Crystal record: ScTaMnCo (P4mm)

The starting structure is that of TiFe (Pm-3m), with Fe replaced by equal parts of Mn and Co and Ti replaced by equal parts of Sc and Ta in one ordered arrangement.

Method
PBE: plane-wave DFT, gave the structure
PET-OMat-S: machine-learned potential, relaxed for itself

Computing times, on virtual CPUs of a shared Intel Xeon (Granite Rapids) server
Method | k-points | One run
PBE | 11×11×6 | 2.5 min on 1 CPU
PET-OMat-S | n/a | under 1 s on 1 CPU
One run is the wall time to compute the 4-atom cell from scratch, at fixed geometry with those k-points, plus any analysis of its bands, orbitals and charges, which differs between methods.

The density of states is a broadened average over interpolated bands, and can be 20% or more from the value at the Fermi level itself. The orbitals' densities at the program's own Fermi level add up to more than the PBE density of states. Two such values in three are over 10% too low, and some by half. The formation energy's elemental references include antiferromagnetic fcc Mn. The Fermi velocity is from interpolated bands, which at times puts it 10 to 20% too low. Bulk ScTaMnCo was computed with parallel spins. At its relaxed geometry under PBE, the lower of two antiparallel starts ends within 15 meV per magnetic atom, so the true order is left open.

Structure
Tetragonal, P4mm (No. 99), with a = 3.092 Å, c = 6.215 Å
Sc 1a (0, 0, 0.501)
Mn 1b (1/2, 1/2, 0.772)
Co 1b (1/2, 1/2, 0.235)
Ta 1a (0, 0, 0.992)

Stability
At 0 K, PET-OMat-S finds no imaginary vibration in a supercell of 16 atoms.

Properties
Formation energy (eV/atom): PBE gives −0.224, PET-OMat-S gives −0.231
Spin moment per atom (μB): PBE gives 0.05
Volume per atom (Å³): PBE gives 14.85, PET-OMat-S gives 14.84
Bulk modulus (GPa): PET-OMat-S gives 153
Density of states at E_F (states/eV per atom): PBE gives 0.45
Mean Fermi velocity (10⁵ m/s): PBE gives 2.9

It has no band gap in PBE, and the states at the Fermi level are mainly Mn d and Co d. r2SCAN in a DFT program has no result, as it didn't converge within the allowed steps.